Relaxed structures: Ba2IrO4

Films of Ba2IrO4 with (001) faces were cut to different thicknesses. Each has the bulk's composition, and bare surfaces. Indices refer to the conventional cell of the ordered crystal (I4/mmm). The in-plane lattice was held at the bulk's, and all atoms relaxed.

The (001) surface of Ba2IrO4 (I4/mmm), 6.6 Å film, relaxed in r2SCAN (VASP):
7
Lattice="4.0226 0 0 0 4.0226 0 0 0 17.1117" pbc="T T F"
O 2.011 2.011 6.497
Ba 0 0 6.624
O 2.011 0 8.556
O 0 2.011 8.556
Ir 2.011 2.011 8.556
Ba 0 0 10.488
O 2.011 2.011 10.615

The (001) surface of Ba2IrO4 (I4/mmm), 6.6 Å film, relaxed in PBEsol (GPAW):
7
Lattice="3.9877 0 0 0 3.9877 0 0 0 17.1117" pbc="T T F"
O 1.994 1.994 6.515
Ba 0 0 6.632
O 1.994 0 8.556
O 0 1.994 8.556
Ir 1.994 1.994 8.556
Ba 0 0 10.48
O 1.994 1.994 10.596

The (001) surface of Ba2IrO4 (I4/mmm), 13.2 Å film, relaxed in r2SCAN (VASP):
14
Lattice="4.0226 0 0 0 4.0226 0 0 0 23.7047" pbc="T T F"
O 2.011 2.011 6.46
Ba 0 0 6.579
O 2.011 0 8.48
O 0 2.011 8.48
Ir 2.011 2.011 8.51
Ba 0 0 10.449
O 2.011 2.011 10.59
O 0 0 13.114
Ba 2.011 2.011 13.256
Ir 0 0 15.195
O 2.011 0 15.225
O 0 2.011 15.225
Ba 2.011 2.011 17.126
O 0 0 17.244

The (001) surface of Ba2IrO4 (I4/mmm), 13.2 Å film, relaxed in PBEsol (GPAW):
14
Lattice="3.9877 0 0 0 3.9877 0 0 0 23.7047" pbc="T T F"
O 1.994 1.994 6.502
Ba 0 0 6.606
O 1.994 0 8.497
O 0 1.994 8.497
Ir 1.994 1.994 8.532
Ba 0 0 10.459
O 1.994 1.994 10.594
O 0 0 13.111
Ba 1.994 1.994 13.245
Ir 0 0 15.173
O 1.994 0 15.208
O 0 1.994 15.208
Ba 1.994 1.994 17.099
O 0 0 17.203

The (001) surface of Ba2IrO4 (I4/mmm), 19.8 Å film, relaxed in r2SCAN (VASP):
21
Lattice="4.0226 0 0 0 4.0226 0 0 0 30.2978" pbc="T T F"
O 2.011 2.011 6.408
Ba 0 0 6.527
O 2.011 0 8.43
O 0 2.011 8.43
Ir 2.011 2.011 8.458
Ba 0 0 10.402
O 2.011 2.011 10.537
O 0 0 13.076
Ba 2.011 2.011 13.213
Ir 0 0 15.149
O 2.011 0 15.149
O 0 2.011 15.149
Ba 2.011 2.011 17.085
O 0 0 17.222
O 2.011 2.011 19.761
Ba 0 0 19.896
Ir 2.011 2.011 21.84
O 2.011 0 21.868
O 0 2.011 21.868
Ba 0 0 23.771
O 2.011 2.011 23.889

The (001) surface of Ba2IrO4 (I4/mmm), 19.8 Å film, relaxed in PBEsol (GPAW):
21
Lattice="3.9877 0 0 0 3.9877 0 0 0 30.2978" pbc="T T F"
O 1.994 1.994 6.478
Ba 0 0 6.585
O 1.994 0 8.478
O 0 1.994 8.478
Ir 1.994 1.994 8.509
Ba 0 0 10.441
O 1.994 1.994 10.569
O 0 0 13.097
Ba 1.994 1.994 13.223
Ir 0 0 15.149
O 1.994 0 15.149
O 0 1.994 15.149
Ba 1.994 1.994 17.074
O 0 0 17.2
O 1.994 1.994 19.729
Ba 0 0 19.857
O 1.994 0 21.82
O 0 1.994 21.82
Ir 1.994 1.994 21.789
Ba 0 0 23.713
O 1.994 1.994 23.819
